Computed properties of Hf2SnNbO8 (Cmm2)

This crystal was derived from Hf2ZrTiO8 (Cmm2; itself made from TiO2 by substitution) by replacing Zr by Sn, then replacing Ti by Nb.

Method
We optimised the atoms and lattice with plane-wave r2SCAN in our DFT code, keeping the symmetry. For comparison we relaxed it with the hybrid HSE06 (our DFT code), PBEsol (our DFT code) and the machine-learned potential PET-OMat-S.

Computing times, on virtual CPUs of a shared AMD EPYC server
Method | k-points | One run
r2SCAN (our DFT code) | 7×7×5 | 98 s on 1 CPU
PBEsol (our DFT code) | 7×7×5 | 68 s on 1 CPU
LAK (VASP) | 7×7×5 | not given
HSE06 (our DFT code) | 7×7×5 | 86 s on 6 CPUs
PET-OMat-S | n/a | under 1 s on 1 CPU
PBEsol+DMFT (w2dynamics) | 8×8×6 | not given
One run is the wall time to compute the 12-atom cell from scratch, at fixed geometry with those k-points, plus any analysis of its bands, orbitals and charges, which differs between methods. DMFT's k-points and times are for primitive cells, which can have fewer atoms, and one run covers its bands and all the iterations of its loop.

A machine-learned potential finds that this structure, once disturbed, distorts and gains at least 5 meV per atom. HSE06 tends to make a metal's bands too wide and its moments too large, so a GGA is often nearer to measurement. The density of states is a broadened average over interpolated bands, and can be 20% or more from the value at the Fermi level itself.

Properties
Property | r2SCAN | HSE06 | PBEsol | PET-OMat-S
Formation energy (eV/atom) | −2.986 | −2.807 | −2.797 | n/a
Volume per atom (Å³) | 12.36 | 12.29 | 12.37 | 12.68
Bulk modulus (GPa) | n/a | n/a | 183 | 185
Density of states within 0.4 eV of E_F (states/eV per atom) | 0.25 | 0.17 | 0.22 | n/a
Shear modulus (GPa) | n/a | n/a | 91 | 89
Debye temperature from elasticity (K) | n/a | n/a | 490 | 488
Highest phonon at Γ (cm⁻¹) | 764 | n/a | 751 | 741

It has no band gap in r2SCAN. It has none in HSE06 either. Dynamical mean-field theory (PBEsol+DMFT in w2dynamics; U = 3.1 eV and J = 0.48 eV on Nb d; a static U of 8 eV on O p) describes the paramagnet at 600 K. Such results depend on U and J, and some true Mott insulators stay metals. The paramagnet is a bad metal, in which d electrons of Nb scatter too strongly to form quasiparticles, so it has no mass enhancement. It has unscreened d moments of up to 0.8 μB.

Stability
At 0 K, r2SCAN finds no imaginary vibration at the zone centre.

Structure
The crystal is orthorhombic (Cmm2). Its primitive cell in POSCAR format:
Hf2SnNbO8
1.0
0.0195 -4.8179 0
4.8179 -0.0075 0
0 0 6.3876
O Nb Sn Hf
8 1 1 2
Direct
0.2962 0.7038 0.2478
0.8042 0.8042 0.0047
0.1958 0.1958 0.0047
0.7038 0.2962 0.2478
0.3042 0.6958 0.7509
0.8042 0.8042 0.4959
0.1958 0.1958 0.4959
0.6958 0.3042 0.7509
0 0 0.253
0.5 0.5 0.499
0.5 0.5 0.9989
0 0 0.7507